Relaxed structures: CaHf11Al4N4

A second Ca atom was put on Hf sites at different distances from the first, in Ca-doped Hf3AlN. All runs used one cell of 20 atoms, in which the atoms and the lattice relaxed.

CaHf11Al4N4 (Cm), relaxed in r2SCAN:
{"group": "Cm", "cell": {"a": 6.643, "b": 17.991, "c": 5.923, "beta": 106.3}, "sites": [["Al", "2a", 0.0112, 0, 0.5009], ["Al", "2a", 0.4873, 0, 0.4908], ["Al", "4b", 0.249, 0.2499, 0.4963], ["Ca", "2a", 0.3525, 0.5, 0.9143], ["Hf", "2a", 0.3565, 0, 0.9204], ["Hf", "4b", 0.0607, 0.1468, 0.7446], ["Hf", "4b", 0.061, 0.3536, 0.7433], ["Hf", "4b", 0.1872, 0.1075, 0.2568], ["Hf", "4b", 0.1914, 0.3932, 0.2575], ["Hf", "4b", 0.3966, 0.2478, 0.0872], ["N", "4b", 0.3747, 0.1241, 0.9986], ["N", "4b", 0.3756, 0.3692, 0.0025]]}

CaHf11Al4N4 (Cm), relaxed in PBEsol:
{"group": "Cm", "cell": {"a": 6.594, "b": 17.928, "c": 5.884, "beta": 106.28}, "sites": [["Al", "2a", 0.0101, 0, 0.5], ["Al", "2a", 0.4878, 0, 0.4902], ["Al", "4b", 0.2492, 0.2499, 0.497], ["Ca", "2a", 0.3528, 0.5, 0.9156], ["Hf", "2a", 0.3569, 0, 0.9225], ["Hf", "4b", 0.0609, 0.1465, 0.7454], ["Hf", "4b", 0.0614, 0.3538, 0.7443], ["Hf", "4b", 0.1871, 0.1078, 0.2562], ["Hf", "4b", 0.1911, 0.3928, 0.2571], ["Hf", "4b", 0.396, 0.2476, 0.0845], ["N", "4b", 0.3747, 0.124, 0.9987], ["N", "4b", 0.3757, 0.3694, 0.0027]]}

CaHf5Al2N2 (P1), close pair, relaxed in r2SCAN:
20
Lattice="-1.6758 5.7569 0.0092 6.7046 0.0004 -0.0092 -3.3397 -0.0111 -9.0226" pbc="T T T"
N 0.015 -0.006 -9.025
Hf -3.348 4.261 -8.72
Hf 0.031 4.286 -8.717
Hf 0.021 0.422 -6.78
Ca 3.368 0.497 -6.764
Al 1.502 2.832 -6.829
Al -1.487 2.872 -6.804
Ca 3.336 4.208 -4.916
Hf 0.012 4.312 -4.792
N 0.064 0.06 -4.526
N 3.289 0.079 -4.376
Hf -1.657 1.412 -4.072
Hf 1.666 1.49 -4.069
Al -0.012 2.929 -2.261
Hf -1.656 5.258 -2.285
Al 3.367 2.881 -2.19
Hf 1.663 5.259 -2.213
Hf 5.046 1.448 -0.397
Hf 1.668 1.463 -0.383
N -1.673 5.743 -0.11

CaHf5Al2N2 (P1), close pair, relaxed in PBEsol:
20
Lattice="-1.6611 5.716 0.0082 6.6487 0.0013 -0.0091 -3.312 -0.01 -8.986" pbc="T T T"
N 0.014 -0.003 -8.983
Hf -3.32 4.238 -8.689
Hf 0.03 4.263 -8.688
Al 1.498 2.817 -6.805
Al -1.48 2.855 -6.779
Hf 0.025 0.414 -6.746
Ca 3.34 0.491 -6.733
Ca 3.31 4.173 -4.892
Hf 0.015 4.286 -4.772
N 0.055 0.055 -4.508
N 3.267 0.07 -4.365
Hf -1.646 1.404 -4.06
Hf 1.65 1.482 -4.058
Hf -1.644 5.234 -2.283
Al -0.012 2.904 -2.247
Al 3.338 2.861 -2.185
Hf 1.652 5.234 -2.203
Hf 1.657 1.445 -0.378
Hf 5.002 1.432 -0.394
N -1.656 5.7 -0.103

CaHf5Al2N2 (P-1), far pair, relaxed in r2SCAN:
{"group": "P-1", "cell": {"a": 5.939, "b": 6.662, "c": 9.729, "alpha": 70.01, "beta": 84.4, "gamma": 73.68}, "sites": [["Al", "2i", 0.4895, 0.2648, 0.2494], ["Al", "2i", 0.4999, 0.2624, 0.7495], ["Ca", "2i", 0.0857, 0.1048, 0.7461], ["Hf", "2i", 0.0773, 0.6035, 0.7549], ["Hf", "2i", 0.2556, 0.4544, 0.4651], ["Hf", "2i", 0.2559, 0.6721, 0.0352], ["Hf", "2i", 0.2574, 0.1627, 0.0384], ["Hf", "2i", 0.2582, 0.953, 0.4631], ["N", "1a", 0, 0, 0], ["N", "1c", 0, 0.5, 0], ["N", "2i", 0.0025, 0.7441, 0.5125]]}

CaHf5Al2N2 (P-1), far pair, relaxed in PBEsol:
{"group": "P-1", "cell": {"a": 5.896, "b": 6.609, "c": 9.691, "alpha": 70.07, "beta": 84.43, "gamma": 73.69}, "sites": [["Al", "2i", 0.4887, 0.2637, 0.2497], ["Al", "2i", 0.4993, 0.7388, 0.2505], ["Ca", "2i", 0.0841, 0.1052, 0.7459], ["Hf", "2i", 0.0752, 0.6041, 0.7554], ["Hf", "2i", 0.2551, 0.4544, 0.4653], ["Hf", "2i", 0.2555, 0.6719, 0.0349], ["Hf", "2i", 0.2569, 0.1636, 0.0377], ["Hf", "2i", 0.2573, 0.9526, 0.4638], ["N", "1a", 0, 0, 0], ["N", "1c", 0, 0.5, 0], ["N", "2i", 0.003, 0.7438, 0.5122]]}
